Relaxed structures: PbVNAs

In PbVNAs, every V atom was replaced by Zr or Hf. Each began in the structure of PbVNAs, and the atoms and the lattice relaxed within its symmetry.

PbVNAs (P3m1), spin-polarized, unstable to distortion according to a learned potential, relaxed in rev-vdW-DF2 (VASP):
{"group": "P3m1", "cell": {"a": 3.249, "c": 8.206}, "sites": [["As", "1b", "1/3", "2/3", 0.762], ["N", "1a", 0, 0, 0.4323], ["Pb", "1a", 0, 0, 0.0989], ["V", "1b", "1/3", "2/3", 0.4668]]}

PbZrNAs (P3m1), held on the lattice of PbVNAs, relaxed in rev-vdW-DF2 (VASP):
{"group": "P3m1", "cell": {"a": 3.249, "c": 8.207}, "sites": [["As", "1b", "1/3", "2/3", 0.7944], ["N", "1a", 0, 0, 0.3945], ["Pb", "1a", 0, 0, 0.0888], ["Zr", "1b", "1/3", "2/3", 0.4823]]}
